Relaxed structures from a DFT study of interstitial Cl in TiO2 (I41/amd)

They can include metastable forms and reference structures, such as a clean host or a free molecule. Learned potentials proposed many of the starting structures, and made any amorphous part.

A periodic cell (ClO48Ti24, charge -1), relaxed in r2SCAN:
73
Lattice="0 0 9.58 -7.5551 7.5551 0 -9.4438 -1.8888 4.79" pbc="T T T"
Ti -3.779 2.844 1.215
Ti -7.529 6.637 1.217
O -5.667 2.854 1.62
O -9.446 6.621 1.69
O -7.56 2.83 3.188
O -3.796 2.802 3.203
O -11.351 6.606 3.228
O -7.531 6.615 3.229
Ti -5.649 -0.933 3.628
Ti -9.468 2.806 3.561
Ti -5.673 2.845 3.61
Ti -9.428 6.595 3.618
O -9.39 0.931 4.007
O -5.642 0.968 4.029
O -1.895 0.951 4.012
O -13.271 4.733 4.011
O -9.44 4.7 3.993
O -5.678 4.723 4.027
O -9.481 2.799 5.489
O -9.581 -0.936 5.607
O -5.72 -0.929 5.606
O -13.213 2.859 5.604
O -5.719 2.852 5.604
O -9.467 6.611 5.58
Ti -9.472 0.946 5.989
Ti -1.913 0.931 6.025
Ti -5.696 0.963 6.003
Ti -13.225 4.742 6.028
Ti -9.458 4.657 5.992
Ti -5.693 4.739 6.023
O -7.592 0.929 6.403
O -3.805 0.894 6.417
O -11.343 1.022 6.426
O -11.331 4.866 6.416
O -7.582 4.859 6.419
O -15.104 4.77 6.453
O -9.467 3.85 7.751
O -9.457 0.944 8.003
O -5.71 1.08 7.955
O -1.912 1.151 7.964
O -13.209 4.622 7.976
O -5.698 4.64 7.976
Ti -11.347 0.922 8.412
Ti -7.58 0.944 8.401
Ti -3.842 0.95 8.409
Ti -15.081 4.724 8.422
Ti -11.267 4.652 8.381
Ti -7.639 4.665 8.384
Cl -9.445 6.143 8.51
O -7.497 -0.93 8.804
O -11.49 2.806 8.848
O -7.453 2.822 8.848
O -3.85 2.85 8.834
O -11.817 6.689 8.879
O -7.058 6.682 8.892
O -11.334 0.935 10.395
O -7.598 0.945 10.389
O -3.688 0.961 10.406
O -15.071 4.736 10.4
O -11.272 4.726 10.374
O -7.626 4.732 10.377
Ti -7.55 -0.924 10.806
Ti -11.367 2.831 10.798
Ti -7.561 2.85 10.8
Ti -11.359 6.619 10.787
O -9.441 -1.037 11.214
O -5.664 -0.94 11.232
O -9.46 2.816 11.162
O -13.246 2.861 11.208
O -7.536 -0.784 12.757
O -11.363 2.805 12.78
Ti -9.395 -0.961 13.182
Ti -13.276 2.845 13.198

A periodic cell (ClO48Ti24, charge +1), relaxed in r2SCAN:
73
Lattice="0 0 9.58 -7.5551 7.5551 0 -9.4438 -1.8888 4.79" pbc="T T T"
Ti -3.758 2.824 1.202
Ti -7.399 6.625 1.167
O -9.446 7.053 1.536
O -5.642 2.706 1.628
O -7.586 2.807 3.138
O -11.327 6.555 3.139
O -3.771 2.845 3.197
O -7.572 6.572 3.153
Ti -5.676 -0.963 3.614
Ti -9.447 2.827 3.646
Ti -5.672 2.802 3.591
Ti -9.455 6.604 3.681
O -9.46 0.94 3.97
O -5.66 0.924 3.998
O -1.91 0.932 4.025
O -13.194 4.697 3.982
O -5.684 4.703 3.976
O -9.429 4.695 4.12
O -5.636 -0.957 5.57
O -9.31 -0.946 5.551
O -13.252 2.809 5.58
O -9.458 2.798 5.599
O -5.723 2.809 5.563
O -9.468 6.612 5.6
Ti -9.43 0.913 5.989
Ti -5.675 0.933 5.989
Ti -1.905 0.97 6.005
Ti -13.178 4.702 5.966
Ti -5.681 4.695 5.962
Ti -9.433 4.701 6.054
O -11.332 0.863 6.38
O -7.549 0.948 6.392
O -3.782 0.99 6.39
O -11.333 4.713 6.394
O -7.548 4.727 6.391
O -15.071 4.817 6.389
O -9.444 0.876 7.95
O -13.242 4.673 7.934
O -5.643 4.735 7.934
O -5.67 0.898 7.976
O -1.893 0.941 7.98
O -9.442 4.681 8.019
Ti -11.325 0.921 8.378
Ti -7.564 0.927 8.374
Ti -3.781 0.936 8.37
Ti -15.112 4.704 8.401
Ti -11.375 4.687 8.381
Ti -7.51 4.692 8.379
O -7.573 2.805 8.749
O -7.557 -0.963 8.798
O -11.273 2.803 8.754
O -3.746 2.822 8.791
O -11.275 6.59 8.798
O -7.63 6.591 8.81
O -3.892 0.945 10.339
O -11.808 4.661 10.273
O -7.094 4.66 10.276
O -11.251 0.95 10.37
O -7.659 0.951 10.367
O -15.075 4.703 10.364
Ti -11.431 2.84 10.736
Ti -7.458 2.828 10.743
Ti -11.498 6.653 10.738
Ti -7.61 -0.947 10.766
O -9.438 3.202 11.097
Cl -9.44 5.251 11.062
O -9.453 -0.98 11.184
O -5.722 -0.825 11.19
O -13.246 2.666 11.18
O -11.311 2.834 12.708
O -7.561 -1.01 12.766
Ti -9.445 -0.959 13.174
Ti -13.218 2.802 13.166

A periodic cell (ClO48Ti24, charge +3), relaxed in r2SCAN:
73
Lattice="0 0 9.58 -7.5551 7.5551 0 -9.4438 -1.8888 4.79" pbc="T T T"
Ti -3.861 2.803 1.173
Ti -7.642 6.448 1.203
O -5.699 2.864 1.6
O -9.461 6.669 1.578
O -7.573 2.771 3.176
O -3.791 2.825 3.18
O -11.321 6.614 3.173
O -7.542 6.572 3.153
Ti -5.637 -0.94 3.535
Ti -5.686 2.845 3.572
Ti -9.461 2.865 3.561
Ti -9.442 6.63 3.582
O -9.525 0.929 4.028
O -5.606 0.934 4.005
O -1.826 0.969 3.981
O -9.427 4.739 3.976
O -5.678 4.716 3.987
O -13.196 4.752 4.023
O -13.202 2.801 5.563
O -9.438 2.899 5.576
O -5.708 2.862 5.58
O -9.448 6.644 5.556
O -5.647 -0.928 5.712
O -9.391 -0.913 5.787
Ti -1.842 0.978 5.946
Cl -7.611 -0.843 5.952
Ti -9.647 1.134 5.966
Ti -5.479 1.059 5.952
Ti -13.119 4.603 5.98
Ti -5.66 4.744 5.994
Ti -9.416 4.802 5.978
O -7.57 0.879 6.091
O -15.114 4.665 6.274
O -11.403 0.944 6.372
O -3.717 0.992 6.371
O -11.302 4.727 6.38
O -7.552 4.759 6.394
O -9.411 1.014 7.892
O -5.718 0.975 7.883
O -13.236 4.686 7.941
O -1.898 0.932 7.98
O -9.443 4.773 7.967
O -5.671 4.771 7.968
Ti -7.56 4.737 8.35
Ti -3.785 0.95 8.386
Ti -11.368 0.967 8.39
Ti -7.568 0.972 8.445
Ti -15.104 4.702 8.397
Ti -11.327 4.731 8.377
O -7.555 -0.948 8.79
O -11.323 2.847 8.772
O -7.542 2.85 8.764
O -3.817 2.837 8.765
O -11.38 6.62 8.771
O -7.561 6.659 8.844
O -7.567 0.942 10.337
O -3.821 0.946 10.343
O -11.335 0.961 10.349
O -15.116 4.724 10.35
O -11.326 4.733 10.359
O -7.622 4.675 10.369
Ti -11.333 6.603 10.745
Ti -7.528 -0.972 10.768
Ti -7.589 2.804 10.786
Ti -11.346 2.851 10.763
O -9.437 -0.92 11.186
O -5.658 -0.938 11.179
O -13.228 2.842 11.168
O -9.457 2.826 11.178
O -7.549 -0.925 12.727
O -11.343 2.847 12.751
Ti -9.47 -0.924 13.095
Ti -13.223 2.84 13.146

A periodic cell (ClO48Ti24, charge +5), relaxed in r2SCAN:
73
Lattice="0 0 9.58 -7.5551 7.5551 0 -9.4438 -1.8888 4.79" pbc="T T T"
Ti -3.809 2.836 1.125
Ti -7.537 6.378 1.187
O -5.692 2.777 1.555
O -9.411 6.573 1.626
O -7.591 2.664 3.132
O -3.856 2.916 3.14
O -11.391 6.535 3.143
O -7.502 6.71 3.292
Ti -9.475 2.868 3.522
Ti -5.693 -1.003 3.569
Ti -5.728 2.729 3.551
Ti -9.631 6.561 3.553
O -2.053 0.957 3.867
O -5.766 4.633 3.946
O -9.374 4.703 3.913
O -5.639 0.898 3.961
O -13.187 4.702 3.953
O -9.463 0.75 4.139
O -5.784 -0.973 5.532
O -13.211 2.819 5.524
O -9.438 2.911 5.544
O -9.492 6.638 5.499
O -5.689 2.829 5.55
Ti -5.691 0.905 5.908
Ti -2.024 0.99 5.871
Ti -9.487 1.17 5.944
Ti -13.178 4.69 5.915
Ti -5.644 4.681 5.964
Ti -9.436 4.825 5.957
O -3.829 0.932 6.33
O -11.31 4.745 6.343
O -11.33 1.012 6.406
O -7.582 1.067 6.362
O -15.107 4.591 6.385
O -7.532 4.853 6.367
O -9.424 -0.941 6.563
O -5.642 0.863 7.939
O -1.913 0.932 7.855
O -13.152 4.705 7.941
O -9.398 4.834 7.924
O -5.664 4.798 7.934
Cl -9.269 -0.942 8.064
O -9.405 0.869 8.063
O -7.723 -0.942 8.34
Ti -7.388 1.225 8.275
Ti -14.911 4.454 8.313
Ti -11.256 4.745 8.347
Ti -7.52 4.84 8.299
Ti -3.759 0.945 8.354
Ti -11.53 1.037 8.352
O -3.831 2.823 8.731
O -11.233 2.854 8.733
O -7.541 2.957 8.703
O -11.309 6.617 8.754
O -7.538 6.796 8.944
O -7.519 0.884 10.181
O -15.022 4.781 10.212
O -11.425 0.956 10.306
O -3.696 0.95 10.324
O -11.304 4.722 10.328
O -7.585 4.649 10.365
Ti -11.335 2.856 10.728
Ti -11.298 6.616 10.693
Ti -7.454 -0.973 10.789
Ti -7.564 2.724 10.766
O -9.46 -0.912 11.015
O -5.634 -0.901 11.102
O -13.22 2.86 11.136
O -9.449 2.769 11.152
O -7.56 -0.989 12.644
O -11.318 2.767 12.732
Ti -9.506 -0.931 12.862
Ti -13.206 2.812 13.124

A periodic cell (ClO48Ti24, atomic moments summing to 0.9 μB), relaxed in r2SCAN:
73
Lattice="0 0 9.58 -7.5551 7.5551 0 -9.4438 -1.8888 4.79" pbc="T T T"
Ti -3.787 2.849 1.222
Ti -7.532 6.649 1.205
O -5.675 2.875 1.629
O -9.454 6.634 1.595
O -7.56 2.828 3.204
O -3.798 2.794 3.203
O -11.349 6.614 3.206
O -7.557 6.609 3.206
Ti -5.665 -0.923 3.622
Ti -9.448 2.82 3.594
Ti -5.666 2.839 3.615
Ti -9.456 6.618 3.571
O -9.432 0.953 4.025
O -5.644 0.965 4.027
O -1.881 0.964 4.003
O -13.261 4.741 4.018
O -9.442 4.721 4.011
O -5.677 4.729 4.024
O -9.466 2.834 5.542
O -9.47 6.634 5.516
O -9.531 -0.914 5.634
O -5.695 -0.926 5.606
O -5.685 2.849 5.604
O -13.225 2.858 5.603
Ti -1.904 0.946 6.019
Ti -9.461 0.972 6.008
Ti -5.681 0.967 6.009
Ti -13.229 4.748 6.002
Ti -9.457 4.722 5.969
Ti -5.676 4.742 5.999
O -7.58 0.942 6.41
O -3.785 0.927 6.431
O -11.344 1.01 6.433
O -15.108 4.754 6.442
O -11.341 4.785 6.417
O -7.57 4.771 6.422
O -9.47 3.874 7.881
O -9.454 1.016 8.015
O -5.699 1.036 7.962
O -1.906 0.996 8.029
O -13.244 4.661 7.987
O -5.662 4.666 7.984
Cl -9.443 5.994 8.205
Ti -11.353 0.926 8.401
Ti -7.571 0.932 8.401
Ti -3.841 0.955 8.425
Ti -11.408 4.634 8.41
Ti -7.497 4.633 8.411
Ti -15.135 4.726 8.412
O -7.533 -0.931 8.804
O -3.806 2.852 8.826
O -11.548 2.797 8.854
O -7.388 2.808 8.853
O -11.739 6.679 8.881
O -7.137 6.688 8.89
O -11.318 0.934 10.412
O -7.605 0.945 10.396
O -3.751 0.969 10.422
O -15.12 4.735 10.393
O -11.261 4.72 10.357
O -7.642 4.729 10.36
Ti -7.566 -0.923 10.809
Ti -11.354 2.826 10.81
Ti -7.563 2.842 10.815
Ti -11.376 6.63 10.783
O -9.454 -1.006 11.236
O -5.683 -0.968 11.223
O -9.456 2.826 11.187
O -13.234 2.877 11.215
O -7.541 -0.792 12.772
O -11.348 2.83 12.791
Ti -9.399 -0.939 13.214
Ti -13.221 2.845 13.209

A periodic cell (ClO48Ti24, charge +2, atomic moments summing to 0.9 μB), relaxed in r2SCAN:
73
Lattice="0 0 9.58 -7.5551 7.5551 0 -9.4438 -1.8888 4.79" pbc="T T T"
Ti -3.749 2.857 1.202
Ti -7.345 6.691 1.171
O -9.446 6.777 1.421
O -5.635 2.738 1.613
O -7.576 2.798 3.147
O -11.315 6.571 3.103
O -7.579 6.575 3.112
O -3.772 2.863 3.195
Ti -5.691 -0.949 3.619
Ti -9.444 2.812 3.637
Ti -5.666 2.814 3.596
Ti -9.454 6.612 3.654
O -9.464 0.94 3.981
O -5.647 0.936 3.998
O -1.896 0.93 3.992
O -13.179 4.715 3.989
O -5.697 4.712 3.986
O -9.427 4.702 4.087
O -9.395 -0.927 5.573
O -5.624 -0.943 5.569
O -13.246 2.835 5.579
O -9.447 2.814 5.591
O -5.72 2.821 5.57
O -9.473 6.612 5.575
Ti -9.433 0.945 6.003
Ti -5.676 0.943 5.989
Ti -1.921 0.939 5.998
Ti -13.149 4.725 5.967
Ti -9.422 4.705 6.02
Ti -5.682 4.695 5.968
O -11.331 0.915 6.389
O -7.553 0.938 6.391
O -3.785 0.988 6.391
O -11.317 4.729 6.41
O -7.55 4.746 6.403
O -15.033 4.847 6.393
O -9.444 0.928 7.961
O -5.671 0.917 7.977
O -1.901 0.913 7.972
O -13.225 4.671 7.968
O -9.436 4.691 8.001
O -5.652 4.731 7.959
Ti -11.328 0.934 8.37
Ti -7.558 0.936 8.369
Ti -3.781 0.955 8.367
Ti -15.092 4.71 8.408
Ti -11.351 4.706 8.378
Ti -7.527 4.712 8.369
O -7.578 -0.958 8.795
O -11.297 2.823 8.791
O -7.54 2.826 8.782
O -3.752 2.834 8.79
O -11.336 6.599 8.797
O -7.572 6.598 8.806
O -11.295 0.924 10.367
O -7.64 0.933 10.365
O -3.817 0.966 10.358
O -15.081 4.709 10.367
O -11.699 4.698 10.37
O -7.203 4.702 10.373
Ti -11.55 6.712 10.738
Ti -7.636 -0.965 10.768
Ti -11.431 2.763 10.761
Ti -7.45 2.758 10.76
Cl -9.449 5.01 10.953
O -9.441 2.997 11.087
O -9.468 -0.968 11.19
O -5.751 -0.813 11.187
O -13.252 2.718 11.177
O -11.316 2.825 12.722
O -7.568 -0.993 12.779
Ti -9.459 -0.95 13.169
Ti -13.225 2.818 13.174

A periodic cell (ClO48Ti24, charge +4, atomic moments summing to 0.9 μB), relaxed in r2SCAN:
73
Lattice="0 0 9.58 -7.5551 7.5551 0 -9.4438 -1.8888 4.79" pbc="T T T"
Ti -3.872 2.8 1.176
Ti -7.691 6.459 1.212
O -5.702 2.842 1.611
O -9.474 6.681 1.574
O -7.575 2.757 3.18
O -3.792 2.818 3.188
O -11.318 6.609 3.164
O -7.537 6.55 3.151
Ti -5.629 -0.942 3.492
Ti -5.69 2.83 3.575
Ti -9.459 2.864 3.565
Ti -9.446 6.625 3.594
O -5.608 0.917 4.02
O -1.823 0.966 3.972
O -9.426 4.728 3.98
O -5.673 4.707 3.987
O -13.177 4.767 4.031
O -9.517 0.899 4.053
O -13.263 2.813 5.576
O -9.392 2.887 5.583
O -5.747 2.855 5.59
O -9.45 6.639 5.552
O -5.714 -0.931 5.748
Cl -7.611 -0.883 5.81
O -9.342 -0.919 5.881
Ti -1.855 0.978 5.927
Ti -9.665 1.134 5.979
Ti -5.472 1.068 5.964
Ti -13.069 4.597 5.984
Ti -5.653 4.735 6
Ti -9.389 4.796 5.982
O -7.567 0.763 6.098
O -15.111 4.779 6.27
O -11.413 0.957 6.371
O -3.722 0.975 6.364
O -11.282 4.719 6.377
O -7.541 4.782 6.402
O -9.402 1.034 7.892
O -5.728 0.995 7.882
O -13.237 4.677 7.931
O -1.91 0.941 7.965
O -9.435 4.778 7.974
O -5.666 4.789 7.97
Ti -11.376 0.973 8.394
Ti -3.785 0.958 8.39
Ti -15.1 4.69 8.424
Ti -11.317 4.728 8.385
Ti -7.551 4.747 8.359
Ti -7.573 0.988 8.476
O -7.558 -0.941 8.746
O -11.322 2.847 8.777
O -3.82 2.846 8.771
O -7.544 2.869 8.775
O -11.385 6.622 8.763
O -7.572 6.685 8.861
O -7.578 0.945 10.346
O -3.824 0.949 10.339
O -11.333 0.961 10.349
O -15.103 4.725 10.347
O -11.33 4.734 10.358
O -7.561 4.694 10.385
Ti -7.528 -0.97 10.743
Ti -11.339 6.605 10.726
Ti -7.59 2.819 10.794
Ti -11.343 2.85 10.769
O -9.442 -0.93 11.162
O -5.661 -0.929 11.155
O -13.226 2.834 11.173
O -9.454 2.848 11.181
O -7.551 -0.934 12.693
O -11.34 2.832 12.762
Ti -9.485 -0.926 13.044
Ti -13.221 2.844 13.148

A periodic cell (ClO48Ti24, charge +5), relaxed in r2SCAN:
73
Lattice="0 0 9.58 -7.5551 7.5551 0 -9.4438 -1.8888 4.79" pbc="T T T"
Ti -3.683 2.882 1.2
Ti -7.384 6.751 1.223
O -9.45 6.283 1.43
O -5.595 2.84 1.59
O -7.585 2.735 3.133
O -11.304 6.719 3.134
O -7.609 6.715 3.135
O -3.759 2.875 3.198
Ti -5.715 -0.928 3.62
Ti -5.627 2.819 3.618
Ti -9.425 2.8 3.695
Ti -9.471 6.65 3.702
O -9.442 4.724 3.941
O -9.439 0.906 4.008
O -5.664 0.947 4.001
O -1.887 0.988 4.006
O -13.145 4.723 3.967
O -5.73 4.724 3.97
O -13.211 2.838 5.55
O -9.54 -0.934 5.618
O -5.707 -0.944 5.571
O -9.426 2.836 5.564
O -5.643 2.834 5.575
O -9.474 6.611 5.568
Ti -13.218 4.738 5.915
Ti -9.437 4.719 5.947
Ti -5.674 4.705 5.914
Ti -9.411 0.946 6.012
Ti -5.666 0.944 5.996
Ti -1.919 0.94 6.013
O -11.348 4.73 6.33
O -7.54 4.743 6.339
O -11.299 1.016 6.419
O -7.552 0.958 6.405
O -3.781 0.951 6.404
O -15.086 4.652 6.358
O -13.257 4.731 7.943
O -9.445 4.707 7.854
O -5.639 4.706 7.949
O -5.665 0.928 7.994
O -1.901 0.852 7.984
O -9.433 1.015 7.987
Ti -11.395 4.731 8.201
Ti -7.499 4.72 8.218
Ti -3.782 0.946 8.372
Ti -11.308 0.969 8.379
Ti -7.549 0.953 8.374
Ti -15.124 4.737 8.403
O -7.577 -0.924 8.787
O -3.754 2.812 8.784
O -11.355 2.93 8.874
O -7.501 2.91 8.861
O -11.373 6.519 8.876
O -7.531 6.53 8.864
O -15.143 4.718 10.34
O -11.256 0.931 10.403
O -7.65 0.926 10.392
O -3.683 0.968 10.392
Cl -9.465 4.725 10.493
O -7.757 4.718 10.688
Ti -7.647 -0.992 10.769
Ti -3.993 -0.776 10.803
Ti -11.512 2.687 10.799
Ti -7.342 2.675 10.797
O -11.13 4.725 10.756
O -9.438 3.157 11.01
O -9.476 -0.983 11.21
O -5.738 -0.947 11.167
O -13.252 2.921 11.151
O -11.288 2.715 12.717
O -7.574 -0.995 12.779
Ti -9.467 -0.965 13.169
Ti -13.216 2.82 13.195

A periodic cell (ClO48Ti24, charge -1), relaxed in r2SCAN:
73
Lattice="0 0 9.58 -7.5551 7.5551 0 -9.4438 -1.8888 4.79" pbc="T T T"
Ti -3.783 2.84 1.232
Ti -7.571 6.62 1.206
O -5.657 2.853 1.65
O -9.453 6.674 1.627
O -3.767 2.735 3.184
O -7.54 2.821 3.207
O -11.352 6.563 3.194
O -7.561 6.593 3.209
Ti -5.676 -0.946 3.605
Ti -9.431 2.805 3.593
Ti -5.637 2.818 3.62
Ti -9.458 6.579 3.604
O -9.442 0.918 3.99
O -5.672 0.933 4.016
O -13.2 4.73 4.019
O -9.447 4.723 3.996
O -5.614 4.721 4.007
O -2.061 0.898 4.051
O -9.491 -0.975 5.491
O -9.465 2.832 5.525
O -5.686 -0.94 5.597
O -13.269 2.836 5.6
O -5.644 2.832 5.597
O -9.444 6.588 5.596
Ti -9.455 0.889 6.016
Ti -1.915 0.926 6.005
Ti -5.686 0.951 6.014
Ti -13.234 4.727 5.999
Ti -9.458 4.708 6.007
Ti -5.669 4.723 6.011
O -11.335 1.047 6.404
O -7.571 1.035 6.395
O -3.794 0.98 6.414
O -7.56 4.614 6.425
O -15.134 4.717 6.398
O -11.345 4.651 6.415
O -9.453 0.004 7.77
O -13.25 4.816 7.949
O -5.694 0.861 7.967
O -1.915 0.899 7.984
O -5.648 4.853 7.965
O -9.462 4.953 7.971
Cl -9.442 2.352 8.294
Ti -11.266 0.849 8.374
Ti -7.635 0.86 8.375
Ti -3.827 0.947 8.403
Ti -15.124 4.705 8.393
Ti -11.38 4.728 8.41
Ti -7.515 4.715 8.401
O -7.419 -0.981 8.847
O -3.82 2.833 8.795
O -11.415 6.619 8.828
O -7.48 6.595 8.802
O -11.773 2.893 8.879
O -7.102 2.889 8.891
O -11.234 0.931 10.351
O -7.663 0.94 10.352
O -3.769 0.959 10.387
O -15.153 4.703 10.387
O -11.266 4.736 10.405
O -7.663 4.734 10.399
Ti -7.563 -0.942 10.792
Ti -11.365 2.831 10.772
Ti -7.535 2.851 10.784
Ti -11.339 6.615 10.796
O -9.459 -0.987 11.162
O -5.672 -0.921 11.195
O -13.228 2.803 11.22
O -9.446 2.845 11.197
O -7.558 -0.951 12.764
O -11.346 2.819 12.784
Ti -9.464 -0.966 13.15
Ti -13.206 2.834 13.199

A periodic cell (ClO48Ti24, charge -1), relaxed in r2SCAN:
73
Lattice="0 0 9.58 -7.5551 7.5551 0 -9.4438 -1.8888 4.79" pbc="T T T"
O -4.967 4.231 0.354
Ti -3.971 2.86 1.126
Ti -7.548 6.642 1.201
O -9.436 6.717 1.602
O -5.783 2.471 1.74
O -3.814 2.957 3.119
O -7.606 2.95 3.231
O -11.335 6.642 3.204
O -7.548 6.65 3.178
Ti -5.661 -0.907 3.575
Ti -5.695 2.839 3.59
Ti -9.494 2.878 3.617
Ti -9.435 6.662 3.599
O -5.671 4.768 3.942
O -9.521 0.975 4.011
O -5.654 0.973 4.039
O -1.924 0.989 4
O -9.508 4.777 4.023
O -13.258 4.769 4.106
O -9.291 6.679 5.547
O -9.295 -0.93 5.567
O -5.703 -0.825 5.607
O -9.385 2.871 5.601
O -5.688 2.89 5.594
Cl -12.078 2.929 5.885
Ti -5.673 4.8 5.94
Ti -9.466 0.947 6.008
Ti -1.864 0.993 5.986
Ti -5.658 1.068 6.035
Ti -9.42 4.803 5.999
Ti -13.206 4.98 6.048
O -11.267 0.607 6.443
O -7.54 0.987 6.419
O -3.753 0.963 6.384
O -15.07 4.767 6.397
O -7.566 4.774 6.381
O -11.241 5.22 6.503
O -5.71 4.941 7.827
O -1.839 0.854 7.953
O -5.633 1.019 7.995
O -9.438 1.062 8
O -9.403 4.663 8.006
O -13.196 4.777 8.001
Ti -11.359 0.97 8.343
Ti -7.555 0.993 8.375
Ti -3.72 0.982 8.371
Ti -7.528 4.748 8.399
Ti -15.092 4.751 8.37
Ti -11.277 4.767 8.418
O -3.48 2.806 8.702
O -7.523 -0.889 8.76
O -11.342 2.873 8.785
O -7.451 2.884 8.818
O -11.259 6.64 8.835
O -7.557 6.631 8.813
O -7.653 0.966 10.347
O -3.888 0.962 10.333
O -15.112 4.781 10.329
O -11.343 0.972 10.368
O -7.609 4.75 10.417
O -11.333 4.756 10.398
Ti -7.561 -0.877 10.754
Ti -11.381 2.855 10.807
Ti -7.602 2.865 10.809
Ti -11.327 6.66 10.773
O -9.417 -0.88 11.184
O -5.668 -0.91 11.199
O -13.251 2.821 11.188
O -9.453 2.814 11.194
O -11.352 2.952 12.725
O -7.547 -0.9 12.757
Ti -9.421 -0.914 13.181
Ti -13.334 2.824 13.249

A periodic cell (ClO96Ti48, charge -1), relaxed in r2SCAN:
145
Lattice="0 -7.5551 9.58 0 7.5551 9.58 -11.3326 -7.5551 0" pbc="T T T"
O -3.689 -2.832 0.763
Ti -7.549 -4.719 1.197
O -5.662 -4.698 1.615
O -1.884 -0.949 1.656
O -11.306 -8.516 3.196
O -7.554 -4.715 3.191
O -3.776 -4.701 3.191
O -3.793 -0.959 3.196
Ti -9.44 -8.496 3.609
Ti -9.443 -4.716 3.594
Ti -5.662 -4.711 3.597
Ti -1.884 -0.963 3.573
Ti -5.659 -0.942 3.61
O -9.43 -6.607 4.008
O -5.656 -6.6 3.992
O -5.681 -2.827 4.012
O -1.882 -2.843 4.015
O -1.881 0.911 3.978
O -1.888 2.788 5.471
O -9.456 -8.495 5.596
O -9.482 -4.711 5.582
O -5.654 -4.714 5.582
O -1.883 -4.731 5.577
O -1.889 -0.955 5.602
O -5.651 -0.941 5.597
Ti -9.434 -10.38 6.003
Ti -9.454 -6.603 5.989
Ti -5.678 -6.599 5.982
Ti -9.455 -2.822 5.996
Ti -5.671 -2.826 6.005
Ti -1.885 -2.842 6
Ti -1.887 0.926 5.975
Ti -5.654 0.951 5.99
O -11.326 -10.391 6.407
O -3.787 -6.698 6.403
O -7.57 -6.601 6.381
O -7.562 -2.83 6.391
O -3.778 -2.842 6.409
O -3.765 0.958 6.407
O -0.009 0.951 6.403
O -0.013 4.85 6.395
O -1.891 3.839 7.746
O -5.698 -6.456 7.939
O -1.891 -6.375 7.947
O -9.461 -2.925 7.948
O -9.419 -10.373 7.981
O -9.438 -6.657 7.972
O -1.886 -2.874 7.994
O -5.687 -2.811 7.982
O -5.664 0.898 7.974
O -1.884 0.946 7.993
Ti -11.316 -10.403 8.39
Ti -7.511 -10.388 8.382
Ti -7.563 -6.607 8.379
Ti -3.825 -6.616 8.387
Ti -7.596 -2.832 8.379
Ti -3.789 -2.841 8.391
Ti -7.536 0.948 8.383
Ti -3.767 0.928 8.395
Ti -0.002 0.926 8.395
Ti -0.066 4.648 8.357
O -11.239 -12.276 8.802
O -11.325 -8.509 8.795
O -7.482 -8.494 8.785
O -11.18 -4.757 8.828
O -7.587 -4.717 8.803
O -3.869 -4.712 8.805
O -3.776 -0.95 8.796
O -7.626 -0.94 8.783
O -3.929 2.8 8.827
O -4.261 -8.431 8.856
O -10.83 -0.882 8.86
O -0.075 4.72 10.345
O -11.323 -10.389 10.378
O -7.556 -10.382 10.373
O -7.565 -6.609 10.37
O -3.668 -6.606 10.378
O -0.104 -6.611 10.378
O -7.55 -2.826 10.372
O -3.776 -2.829 10.379
O -7.532 0.945 10.371
O -3.75 0.937 10.387
O -0.017 0.934 10.385
Ti -11.326 -12.28 10.767
Ti -7.552 -8.494 10.781
Ti -3.807 -8.492 10.761
Ti -11.324 -4.718 10.785
Ti -7.551 -4.719 10.776
Ti -3.776 -4.718 10.768
Ti -11.291 -0.937 10.764
Ti -7.545 -0.942 10.782
Ti -3.763 -0.946 10.793
Ti -0.001 -0.949 10.791
Ti -3.778 2.835 10.782
O -1.885 -4.677 11.145
O -9.434 -12.3 11.18
O -9.438 -8.497 11.184
O -5.671 -8.493 11.217
O -9.437 -4.703 11.197
O -5.667 -4.74 11.182
O -1.883 -0.966 11.186
O -9.427 -0.93 11.219
O -5.661 -0.942 11.183
O -1.883 2.811 11.179
O -11.322 -12.301 12.75
O -11.325 -8.496 12.772
O -7.558 -8.494 12.769
O -11.323 -4.702 12.771
O -7.546 -4.715 12.773
O -3.776 -4.745 12.751
O -7.541 -0.944 12.768
O -3.773 -0.942 12.772
Ti -1.883 -4.746 13.123
Ti -9.436 -8.493 13.178
Ti -9.437 -4.709 13.178
Ti -5.658 -4.715 13.175
Ti -1.882 -0.957 13.196
Ti -5.661 -0.941 13.175
Ti -1.883 2.824 13.173
O -9.455 -10.386 13.574
O -9.446 -6.599 13.576
O -5.667 -6.606 13.591
O -1.881 -2.861 13.558
O -9.419 -2.827 13.592
O -5.642 -2.832 13.575
O -1.883 0.95 13.571
O -1.887 -0.947 15.123
O -9.393 -8.49 15.16
O -9.457 -4.715 15.164
O -5.625 -4.709 15.166
O -5.715 -0.934 15.158
Ti -9.429 -6.598 15.565
Ti -1.887 -2.91 15.562
Ti -5.654 -2.82 15.58
Ti -1.892 0.938 15.584
O -11.319 -6.704 15.992
O -7.535 -6.602 15.964
O -7.545 -2.829 15.973
O -3.76 -2.703 15.973
O -9.406 -6.455 17.524
O -5.644 -2.918 17.529
Ti -3.699 -2.905 17.935
Ti -11.273 -6.627 17.965
Cl -1.88 -1.407 18.027
O -7.514 -4.716 18.383
